Relaxed structures: K4Zr5O12

In K4Zr5O12, one K atom in 8 (site 2 of 2) was replaced by Cs or Ba. All runs used one cell of 42 atoms, in which the atoms and the lattice relaxed.

K4Zr5O12 (P-3m1), relaxed in r2SCAN:
{"group": "P-3m1", "cell": {"a": 5.829, "c": 10.462}, "sites": [["K", "2c", 0, 0, 0.3213], ["K", "2d", "1/3", "2/3", 0.1127], ["O", "6i", 0.019, 0.5095, 0.6226], ["O", "6i", 0.165, 0.33, 0.8785], ["Zr", "1a", 0, 0, 0], ["Zr", "2d", "1/3", "2/3", 0.4759], ["Zr", "2d", "1/3", "2/3", 0.7836]]}

K4Zr5O12 (P-3m1), relaxed in PBEsol:
{"group": "P-3m1", "cell": {"a": 5.804, "c": 10.428}, "sites": [["K", "2c", 0, 0, 0.3204], ["K", "2d", "1/3", "2/3", 0.1111], ["O", "6i", 0.0195, 0.5097, 0.6225], ["O", "6i", 0.1649, 0.3297, 0.8783], ["Zr", "1a", 0, 0, 0], ["Zr", "2d", "1/3", "2/3", 0.4762], ["Zr", "2d", "1/3", "2/3", 0.7826]]}

K4Zr5O12 (P-3m1), relaxed in r2SCAN+D3(BJ):
{"group": "P-3m1", "cell": {"a": 5.812, "c": 10.429}, "sites": [["K", "2c", 0, 0, 0.3217], ["K", "2d", "1/3", "2/3", 0.1129], ["O", "6i", 0.0188, 0.5094, 0.6229], ["O", "6i", 0.1648, 0.3297, 0.8784], ["Zr", "1a", 0, 0, 0], ["Zr", "2d", "1/3", "2/3", 0.4759], ["Zr", "2d", "1/3", "2/3", 0.7834]]}

K4Zr5O12 (P-3m1), relaxed in HISS:
{"group": "P-3m1", "cell": {"a": 5.8, "c": 10.418}, "sites": [["K", "2c", 0, 0, 0.3201], ["K", "2d", "1/3", "2/3", 0.1107], ["O", "6i", 0.0202, 0.5101, 0.6218], ["O", "6i", 0.1652, 0.3304, 0.8784], ["Zr", "1a", 0, 0, 0], ["Zr", "2d", "1/3", "2/3", 0.4762], ["Zr", "2d", "1/3", "2/3", 0.7833]]}

K4Zr5O12 (P-3m1), relaxed in HSE06:
{"group": "P-3m1", "cell": {"a": 5.817, "c": 10.446}, "sites": [["K", "2c", 0, 0, 0.321], ["K", "2d", "1/3", "2/3", 0.8879], ["O", "6i", 0.0196, 0.5098, 0.3781], ["O", "6i", 0.1652, 0.3304, 0.1214], ["Zr", "1a", 0, 0, 0], ["Zr", "2d", "1/3", "2/3", 0.2163], ["Zr", "2d", "1/3", "2/3", 0.5237]]}

Cs substituting for K (site 2 of 2) in K4Zr5O12 (P-3m1), 1 in 8, relaxed in r2SCAN:
42
Lattice="5.8527 0 0 -2.9263 5.0686 0 0 0 20.9422" pbc="T T T"
O 1.452 0.838 1.26
O 4.401 0.838 1.26
Cs 0 3.379 1.309
O 2.926 3.392 1.26
Zr 2.926 1.69 2.261
K 0 0 3.365
O 2.926 0.103 3.98
O 1.552 2.483 3.98
O 4.3 2.483 3.98
Zr 0 3.379 5.013
Zr 2.926 1.69 5.504
O -1.378 2.583 6.538
O 1.378 2.583 6.538
O 0 4.97 6.538
K 0 0 7.12
Zr 0 3.379 8.223
O 0 1.673 9.21
O -1.477 4.232 9.21
O 1.477 4.232 9.21
K 2.926 1.69 9.291
Zr 0 0 10.475
O 1.449 0.837 11.743
O 4.404 0.837 11.743
K 0 3.379 11.656
O 2.926 3.396 11.743
Zr 2.926 1.69 12.729
K 0 0 13.83
O 2.926 0.097 14.414
O 1.547 2.486 14.414
O 4.305 2.486 14.414
Zr 0 3.379 15.439
Zr 2.926 1.69 15.948
O -1.379 2.583 16.974
O 1.379 2.583 16.974
O 0 4.971 16.974
K 0 0 17.545
Zr 0 3.379 18.655
O 0 1.661 19.63
O -1.488 4.238 19.63
O 1.488 4.238 19.63
K 2.926 1.69 19.735
Zr 0 0 20.91

Cs substituting for K (site 2 of 2) in K4Zr5O12 (P-3m1), 1 in 8, relaxed in PBEsol:
42
Lattice="5.8253 0 0 -2.9126 5.0448 0 0 0 20.8679" pbc="T T T"
O 1.443 0.833 1.26
O 4.382 0.833 1.26
Cs 0 3.363 1.293
O 2.913 3.378 1.26
Zr 2.913 1.682 2.264
K 0 0 3.345
O 2.913 0.104 3.961
O 1.546 2.471 3.961
O 4.279 2.471 3.961
Zr 0 3.363 4.993
Zr 2.913 1.682 5.48
O -1.37 2.572 6.511
O 1.37 2.572 6.511
O 0 4.945 6.511
K 0 0 7.101
Zr 0 3.363 8.18
O 0 1.664 9.173
O -1.472 4.213 9.173
O 1.472 4.213 9.173
K 2.913 1.682 9.275
Zr 0 0 10.438
K 0 3.363 11.598
O 1.441 0.832 11.703
O 4.384 0.832 11.703
O 2.913 3.381 11.703
Zr 2.913 1.682 12.695
K 0 0 13.772
O 2.913 0.099 14.364
O 1.542 2.473 14.364
O 4.283 2.473 14.364
Zr 0 3.363 15.389
Zr 2.913 1.682 15.89
O -1.37 2.572 16.915
O 1.37 2.572 16.915
O 0 4.945 16.915
K 0 0 17.495
Zr 0 3.363 18.582
O 0 1.653 19.562
O -1.481 4.219 19.562
O 1.481 4.219 19.562
K 2.913 1.682 19.684
Zr 0 0 20.839

Cs substituting for K (site 2 of 2) in K4Zr5O12 (P-3m1), 1 in 8, relaxed in r2SCAN+D3(BJ):
42
Lattice="5.8352 0 0 -2.9176 5.0535 0 0 0 20.875" pbc="T T T"
O 1.446 0.835 1.257
O 4.389 0.835 1.257
Cs 0 3.369 1.303
O 2.918 3.384 1.257
Zr 2.918 1.684 2.257
K 0 0 3.359
O 2.918 0.102 3.965
O 1.547 2.476 3.965
O 4.288 2.476 3.965
Zr 0 3.369 4.997
Zr 2.918 1.684 5.488
O -1.374 2.575 6.52
O 1.374 2.575 6.52
O 0 4.956 6.52
K 0 0 7.093
Zr 0 3.369 8.195
O 0 1.667 9.179
O -1.474 4.22 9.179
O 1.474 4.22 9.179
K 2.918 1.684 9.259
Zr 0 0 10.442
K 0 3.369 11.621
O 1.443 0.833 11.707
O 4.392 0.833 11.707
O 2.918 3.387 11.707
Zr 2.918 1.684 12.69
K 0 0 13.79
O 2.918 0.096 14.365
O 1.542 2.479 14.365
O 4.293 2.479 14.365
Zr 0 3.369 15.389
Zr 2.918 1.684 15.897
O -1.375 2.575 16.922
O 1.375 2.575 16.922
O 0 4.957 16.922
K 0 0 17.484
Zr 0 3.369 18.593
O 0 1.654 19.565
O -1.485 4.226 19.565
O 1.485 4.226 19.565
K 2.918 1.684 19.669
Zr 0 0 20.843

Cs substituting for K (site 2 of 2) in K4Zr5O12 (P-3m1), 1 in 8, relaxed in HISS:
42
Lattice="5.8223 0 0 -2.9112 5.0423 0 0 0 20.8466" pbc="T T T"
O 1.445 0.834 1.256
O 4.377 0.834 1.256
Cs 0 3.362 1.295
O 2.911 3.373 1.256
Zr 2.911 1.681 2.253
K 0 0 3.337
O 2.911 0.108 3.966
O 1.549 2.467 3.966
O 4.274 2.467 3.966
Zr 0 3.362 4.988
Zr 2.911 1.681 5.474
O -1.366 2.573 6.497
O 1.366 2.573 6.497
O 0 4.938 6.497
K 0 0 7.098
Zr 0 3.362 8.181
O 0 1.666 9.165
O -1.468 4.209 9.165
O 1.468 4.209 9.165
K 2.911 1.681 9.269
Zr 0 0 10.427
K 0 3.362 11.583
O 1.443 0.833 11.689
O 4.379 0.833 11.689
O 2.911 3.376 11.689
Zr 2.911 1.681 12.674
K 0 0 13.755
O 2.911 0.103 14.357
O 1.544 2.47 14.357
O 4.278 2.47 14.357
Zr 0 3.362 15.372
Zr 2.911 1.681 15.874
O -1.366 2.573 16.889
O 1.366 2.573 16.889
O 0 4.939 16.889
K 0 0 17.48
Zr 0 3.362 18.57
O 0 1.654 19.542
O -1.478 4.215 19.542
O 1.478 4.215 19.542
K 2.911 1.681 19.666
Zr 0 0 20.816

Cs substituting for K (site 2 of 2) in K4Zr5O12 (P-3m1), 1 in 8, relaxed in HSE06:
42
Lattice="5.8392 0 0 -2.9196 5.0569 0 0 0 20.9094" pbc="T T T"
O 1.45 0.837 1.258
O 4.389 0.837 1.258
Cs 0 3.371 1.304
O 2.92 3.382 1.258
Zr 2.92 1.686 2.255
K 0 0 3.357
O 2.92 0.105 3.979
O 1.551 2.476 3.979
O 4.288 2.476 3.979
Zr 0 3.371 5.008
Zr 2.92 1.686 5.489
O -1.372 2.579 6.519
O 1.372 2.579 6.519
O 0 4.956 6.519
K 0 0 7.111
Zr 0 3.371 8.21
O 0 1.671 9.195
O -1.472 4.221 9.195
O 1.472 4.221 9.195
K 2.92 1.686 9.282
Zr 0 0 10.458
K 0 3.371 11.632
O 1.447 0.836 11.724
O 4.392 0.836 11.724
O 2.92 3.385 11.724
Zr 2.92 1.686 12.708
K 0 0 13.805
O 2.92 0.1 14.399
O 1.546 2.478 14.399
O 4.293 2.478 14.399
Zr 0 3.371 15.42
Zr 2.92 1.686 15.919
O -1.373 2.579 16.941
O 1.373 2.579 16.941
O 0 4.956 16.941
K 0 0 17.523
Zr 0 3.371 18.629
O 0 1.66 19.602
O -1.482 4.227 19.602
O 1.482 4.227 19.602
K 2.92 1.686 19.711
Zr 0 0 20.878

Ba substituting for K (site 2 of 2) in K4Zr5O12 (P-3m1), 1 in 8, relaxed in r2SCAN:
42
Lattice="5.8349 0 -0.0007 -2.9174 5.0532 0.0007 -0.0024 0.0014 20.9134" pbc="T T T"
O 1.449 0.836 1.26
O 4.386 0.836 1.26
Ba 0 3.369 1.254
O 2.918 3.38 1.26
Zr 2.918 1.684 2.37
K 0 0 3.402
O 2.918 0.059 3.851
O 1.51 2.497 3.852
O 4.326 2.497 3.851
Zr 0 3.369 5.035
Zr 2.917 1.685 5.432
O -1.391 2.568 6.513
O 1.388 2.567 6.513
O -0.002 4.973 6.513
K -0.001 0.001 7.101
Zr -0.002 3.37 8.175
O -0.001 1.674 9.19
K 2.916 1.685 9.216
O -1.47 4.217 9.191
O 1.467 4.217 9.19
Zr -0.001 0.001 10.438
K -0.001 3.369 11.598
O 1.441 0.834 11.728
O 4.391 0.834 11.727
O 2.916 3.388 11.728
Zr 2.916 1.685 12.7
K -0.001 0.001 13.799
O 2.917 0.097 14.418
O 1.541 2.479 14.418
O 4.292 2.479 14.418
Zr -0.002 3.37 15.432
Zr 2.915 1.686 15.927
O -1.382 2.574 17.001
O 1.376 2.574 17
O -0.003 4.963 17.001
K -0.002 0.001 17.56
Zr -0.003 3.37 18.601
O -0.002 1.703 19.695
K 2.915 1.686 19.723
O -1.446 4.204 19.695
O 1.441 4.204 19.695
Zr -0.002 0.001 20.904

Ba substituting for K (site 2 of 2) in K4Zr5O12 (P-3m1), 1 in 8, relaxed in PBEsol:
42
Lattice="5.8062 0 -0.0005 -2.9031 5.0284 0.0005 -0.0018 0.001 20.8452" pbc="T T T"
Ba 0 3.352 1.226
O 1.441 0.832 1.258
O 4.365 0.832 1.258
O 2.903 3.364 1.258
Zr 2.903 1.676 2.368
K 0 0 3.385
O 2.904 0.058 3.839
O 1.502 2.485 3.84
O 4.305 2.485 3.839
Zr 0 3.352 5.018
Zr 2.902 1.677 5.407
O -1.383 2.555 6.49
O 1.382 2.554 6.489
O -0.001 4.949 6.49
K -0.001 0.001 7.082
Zr -0.001 3.353 8.137
O -0.001 1.665 9.157
K 2.902 1.677 9.203
O -1.463 4.197 9.157
O 1.461 4.197 9.157
Zr -0.001 0.001 10.404
K -0.001 3.353 11.543
O 1.433 0.829 11.692
O 4.371 0.829 11.692
O 2.902 3.373 11.692
Zr 2.902 1.677 12.67
K -0.001 0.001 13.747
O 2.902 0.098 14.372
O 1.535 2.466 14.372
O 4.27 2.466 14.372
Zr -0.001 3.353 15.388
Zr 2.902 1.677 15.872
O -1.374 2.562 16.946
O 1.369 2.562 16.945
O -0.002 4.937 16.946
K -0.002 0.001 17.514
Zr -0.002 3.353 18.532
O -0.002 1.696 19.634
O -1.437 4.182 19.634
O 1.434 4.182 19.634
K 2.901 1.677 19.674
Zr -0.002 0.001 20.839

Ba substituting for K (site 2 of 2) in K4Zr5O12 (P-3m1), 1 in 8, relaxed in r2SCAN+D3(BJ):
42
Lattice="5.8167 0 -0.0004 -2.9083 5.0374 0.0004 -0.0013 0.0007 20.851" pbc="T T T"
O 1.444 0.833 1.256
O 4.373 0.833 1.256
Ba 0 3.358 1.252
O 2.908 3.37 1.256
Zr 2.908 1.679 2.363
K 0 0 3.396
O 2.909 0.057 3.838
O 1.504 2.49 3.838
O 4.313 2.49 3.838
Zr 0 3.358 5.021
Zr 2.908 1.679 5.415
O -1.387 2.559 6.498
O 1.386 2.558 6.498
O -0.001 4.959 6.498
K -0.001 0 7.078
Zr -0.001 3.359 8.15
O -0.001 1.667 9.163
K 2.908 1.68 9.186
O -1.465 4.204 9.163
O 1.464 4.204 9.163
Zr -0.001 0 10.408
K 0 3.359 11.565
O 1.436 0.83 11.695
O 4.38 0.83 11.695
O 2.908 3.379 11.695
Zr 2.908 1.679 12.664
K -0.001 0 13.762
O 2.908 0.096 14.373
O 1.536 2.471 14.373
O 4.279 2.471 14.373
Zr -0.001 3.359 15.386
Zr 2.907 1.68 15.879
O -1.377 2.565 16.952
O 1.374 2.565 16.952
O -0.002 4.948 16.952
K -0.001 0.001 17.503
Zr -0.001 3.359 18.543
O -0.001 1.695 19.634
O -1.442 4.191 19.634
O 1.439 4.191 19.634
K 2.907 1.68 19.66
Zr -0.001 0.001 20.84
